Trigonal InAl3O6 from first principles

InAl3O6 was built from GaAl3O6 (R3; itself made from Al2O3 by substitution) by replacing Ga by In.

We optimised the atoms and lattice with plane-wave PBE in our DFT code, keeping the symmetry. We then ran G0W0@PBE (VASP) on the result. For comparison we relaxed it with the machine-learned potential MACE-MPA-0.

Computing times, on virtual CPUs of a shared Intel Xeon (Granite Rapids) server
Method | k-points | One run
PBE (our DFT code) | 6×6×6 | 59 s on 1 CPU
PBE0 (VASP) | 3×3×3 | not given
G0W0@PBE (VASP) | 3×3×3 | not given
MACE-MPA-0 | n/a | under 1 s on 1 CPU
One run is the wall time to compute the 10-atom cell from scratch, at fixed geometry with those k-points, plus any analysis of its bands, orbitals and charges, which differs between methods.

The G0W0@PBE k-mesh misses a band edge, which was reached by a step of 0.08 eV along the PBE bands. In PBE, the valence edge lies off the points of symmetry and was only roughly located, which at times puts the hole mass 10% or more off.

data_InAl3O6
_symmetry_space_group_name_H-M 'R3'
_symmetry_Int_Tables_number 146
_cell_length_a 5.005
_cell_length_b 5.005
_cell_length_c 13.462
_cell_angle_alpha 90
_cell_angle_beta 90
_cell_angle_gamma 120
loop_
_atom_site_label
_atom_site_fract_x
_atom_site_fract_y
_atom_site_fract_z
O1 0.3426 0.3224 0.0772
O2 0.0477 0.3095 0.2511
Al1 0 0 0.6529
Al2 0 0 0.1445
Al3 0 0 0.3505
In1 0 0 0.8671

Al has 6 O at 1.88 to 2.04 Å; In has 6 O at 2.08 to 2.30 Å.

At 0 K, PBE finds no imaginary vibration at the zone centre.

Property | Method and value
Band gap (eV) | PBE gives 3.52, G0W0@PBE gives 5.57
Formation energy (eV/atom) | PBE gives −2.563, MACE-MPA-0 gives −2.753
Volume per atom (Å³) | PBE gives 9.73, MACE-MPA-0 gives 9.70
Bulk modulus (GPa) | PBE gives 200, MACE-MPA-0 gives 202
Harmonic-mean electron mass (m_e) | PBE gives 0.348
Harmonic-mean hole mass (m_e) | PBE gives 2.26

In PBE the gap is indirect; the valence edge is mainly O p; the conduction edge is mainly In s, O s and Al s.